MoIrPt (I4mm)

This crystal was modelled from MoRhPt (I4mm) by replacing Rh by Ir.

Our DFT code relaxed the cell in r2SCAN, with our DFT code's soft PAW datasets, plane waves to 500 eV, Gaussian smearing of 0.1 eV. A copy was also relaxed with PBEsol (our DFT code).

Computing times, on virtual CPUs of a shared Intel Xeon server
Method | k-points | One run
r2SCAN (our DFT code) | 13×13×13 | 1.7 min on 1 CPU
PBEsol (our DFT code) | 13×13×13 | 94 s on 1 CPU
rSCAN (GPAW) | 13×13×13 | not given
OFR2 (VASP) | 13×13×13 | not given
HSE06 (our DFT code) | 11×11×11 | 83 s on 6 CPUs
RPA@r2SCAN (VASP) | n/a | not given
PBEsol+DMFT (w2dynamics) | 18×18×18 | not given
One run is the wall time to compute the 3-atom cell from scratch, at fixed geometry with those k-points, plus any analysis of its bands, orbitals and charges, which differs between methods. The RPA's time for a cell covers about twenty starts of its program, on the primitive cell and several k-meshes, which count as one run. DMFT's k-points and times are for primitive cells, which can have fewer atoms, and one run covers its bands and all the iterations of its loop.

The plasma energy is the unscreened one, from the bands' slopes on the Fermi surface, which was sampled on a fine grid of its own, and not on the k-mesh. It is not the plasmon's energy, which is shifted by transitions between bands. Among metals that have been measured, Drude fits to optical data mostly come within 10% of such values for simple and noble metals. They are up to about 40% lower for transition metals and their compounds, and lower still for strongly correlated ones. The mean over directions is a root mean square, and can be far from the value in any one direction: here the values in the basal plane and along c differ by a factor of up to 2.1. Spin-orbit coupling can matter with Ir and Pt: in tests on metals with 5d elements, it lowered the plasma energy by 5% typically and 17% at most. The resistivity is only the part that phonons cause in a perfect, ordered crystal, by the Boltzmann equation with harmonic phonons and no thermal expansion. In tests, half of 74 compounds measured 1.1 to 2 times r2SCAN's value, or 1.2 to 2.1 times PBEsol's, in part from their defects. A quarter measured more, carbides often several times as much, and a few about a third less than was computed. Spin-orbit coupling is left out, and can matter with Ir or Pt: in tests with Ta, W, Re, Ir and Pt, leaving it out put the resistivity 4 to 36% low. The mean over directions is the inverse of the mean conductivity, and is near a polycrystal's value.

The crystal is tetragonal (I4mm). Its primitive cell in fractional coordinates:
a, b, c = 2.762, 2.762, 6.191 Å; α, β, γ = 102.89°, 77.11°, 90°
Mo 0.9979 0.0021 0.0043
Ir 0.3448 0.6552 0.3104
Pt 0.6663 0.3337 0.6674

At 0 K, r2SCAN finds an imaginary vibration in a supercell of 648 atoms, which may only come from too few k-points, though PBEsol finds no imaginary vibration in a supercell of 375 atoms. The RPA's numerical error is about 5 meV per atom in a crystal with a clear gap and 15 in one without, or at times three times that, so it doesn't resolve smaller differences. In RPA@r2SCAN (VASP), at the r2SCAN geometry, this crystal's formation energy from the elements is −0.285 eV/atom.

Method | Formation energy (eV/atom) | Volume per atom (Å³) | Resistivity from phonons at 300 K (mean over directions), in μΩ cm | Drude plasma energy (mean over directions), in eV
r2SCAN | −0.273 | 14.94 | n/a | 6.72
PBEsol | −0.276 | 14.70 | 12.6 | 6.69

It has no band gap in r2SCAN, and the states at the Fermi level are mainly Mo d and Ir d. It has none in HSE06 either. Dynamical mean-field theory (PBEsol+DMFT in w2dynamics; U = 3.2 eV and J = 0.53 eV on Mo d) describes the paramagnet at 600 K. Such results depend on U and J. The paramagnet is a Fermi liquid. It has a mass enhancement of 1.1 and no large unscreened d moment.